Relaxed structures: TiCrIrZn

A uniaxial stress strained TiCrIrZn along [001]. Positive strain is tensile. The atoms and the rest of the lattice relaxed, so that the only stress is the imposed one.

TiCrIrZn (F-43m), -1% uniaxial strain along [001], spin-polarized, relaxed in PBEsol (VASP):
{"group": "I-4m2", "cell": {"a": 4.288, "c": 5.981}, "sites": [["Cr", "2c", 0, 0.5, 0.25], ["Ir", "2d", 0, 0.5, 0.75], ["Ti", "2a", 0, 0, 0], ["Zn", "2b", 0, 0, 0.5]]}

TiCrIrZn (F-43m), -1% uniaxial strain along [001], spin-polarized, relaxed in r2SCAN-L (VASP):
{"group": "I-4m2", "cell": {"a": 4.338, "c": 6.051}, "sites": [["Cr", "2d", 0, 0.5, 0.75], ["Ir", "2c", 0, 0.5, 0.25], ["Ti", "2a", 0, 0, 0], ["Zn", "2b", 0, 0, 0.5]]}

TiCrIrZn (F-43m), -2% uniaxial strain along [001], spin-polarized, relaxed in PBEsol (VASP):
{"group": "I-4m2", "cell": {"a": 4.304, "c": 5.921}, "sites": [["Cr", "2d", 0, 0.5, 0.75], ["Ir", "2c", 0, 0.5, 0.25], ["Ti", "2a", 0, 0, 0], ["Zn", "2b", 0, 0, 0.5]]}

TiCrIrZn (F-43m), -3% uniaxial strain along [001], spin-polarized, relaxed in PBEsol (VASP):
{"group": "I-4m2", "cell": {"a": 4.32, "c": 5.86}, "sites": [["Cr", "2d", 0, 0.5, 0.75], ["Ir", "2c", 0, 0.5, 0.25], ["Ti", "2a", 0, 0, 0], ["Zn", "2b", 0, 0, 0.5]]}

TiCrIrZn (F-43m), -3% uniaxial strain along [001], other dimensions held, spin-polarized, relaxed in PBEsol (VASP):
{"group": "I-4m2", "cell": {"a": 4.272, "c": 5.86}, "sites": [["Cr", "2d", 0, 0.5, 0.75], ["Ir", "2c", 0, 0.5, 0.25], ["Ti", "2a", 0, 0, 0], ["Zn", "2b", 0, 0, 0.5]]}

TiCrIrZn (F-43m), -3% uniaxial strain along [001], other dimensions held, spin-polarized, relaxed in r2SCAN-L (VASP):
{"group": "I-4m2", "cell": {"a": 4.322, "c": 5.928}, "sites": [["Cr", "2d", 0, 0.5, 0.75], ["Ir", "2c", 0, 0.5, 0.25], ["Ti", "2a", 0, 0, 0], ["Zn", "2b", 0, 0, 0.5]]}
